Relaxed structures: Y4ZnSe3

In Y4ZnSe3, one Zn atom in 4 was replaced by Mn, Ni or Hg. All runs used one cell of 32 atoms, in which the atoms and the lattice relaxed.

Y4ZnSe3 (Pm-3m), relaxed in r2SCAN (VASP):
{"group": "Pm-3m", "cell": {"a": 5.792}, "sites": [["Se", "3d", 0, 0, 0.5], ["Y", "1a", 0, 0, 0], ["Y", "3c", 0, 0.5, 0.5], ["Zn", "1b", 0.5, 0.5, 0.5]]}

Y4ZnSe3 (Pm-3m), relaxed in PBEsol (VASP):
{"group": "Pm-3m", "cell": {"a": 5.715}, "sites": [["Se", "3d", 0, 0, 0.5], ["Y", "1a", 0, 0, 0], ["Y", "3c", 0, 0.5, 0.5], ["Zn", "1b", 0.5, 0.5, 0.5]]}

Ni substituting for Zn in Y4ZnSe3 (Pm-3m), 1 in 4, spin-polarized, relaxed in r2SCAN (VASP):
{"group": "Im-3m", "cell": {"a": 11.555}, "sites": [["Ni", "2a", 0, 0, 0], ["Se", "24h", 0, 0.2502, 0.2502], ["Y", "8c", 0.25, 0.25, 0.25], ["Y", "12d", 0, 0.25, 0.5], ["Y", "12e", 0, 0, 0.242], ["Zn", "6b", 0, 0, 0.5]]}

Ni substituting for Zn in Y4ZnSe3 (Pm-3m), 1 in 4, spin-polarized, relaxed in PBEsol (VASP) (doubtful):
{"group": "Im-3m", "cell": {"a": 11.406}, "sites": [["Ni", "2a", 0, 0, 0], ["Se", "24h", 0, 0.2502, 0.2502], ["Y", "8c", 0.25, 0.25, 0.25], ["Y", "12d", 0, 0.25, 0.5], ["Y", "12e", 0, 0, 0.2419], ["Zn", "6b", 0, 0, 0.5]]}

Hg substituting for Zn in Y4ZnSe3 (Pm-3m), 1 in 4, relaxed in r2SCAN (VASP):
{"group": "Im-3m", "cell": {"a": 11.616}, "sites": [["Hg", "2a", 0, 0, 0], ["Se", "24h", 0, 0.2493, 0.2493], ["Y", "8c", 0.25, 0.25, 0.25], ["Y", "12d", 0, 0.25, 0.5], ["Y", "12e", 0, 0, 0.2576], ["Zn", "6b", 0, 0, 0.5]]}

Hg substituting for Zn in Y4ZnSe3 (Pm-3m), 1 in 4, relaxed in PBEsol (VASP):
{"group": "Im-3m", "cell": {"a": 11.463}, "sites": [["Hg", "2a", 0, 0, 0], ["Se", "24h", 0, 0.2494, 0.2494], ["Y", "8c", 0.25, 0.25, 0.25], ["Y", "12d", 0, 0.25, 0.5], ["Y", "12e", 0, 0, 0.2576], ["Zn", "6b", 0, 0, 0.5]]}
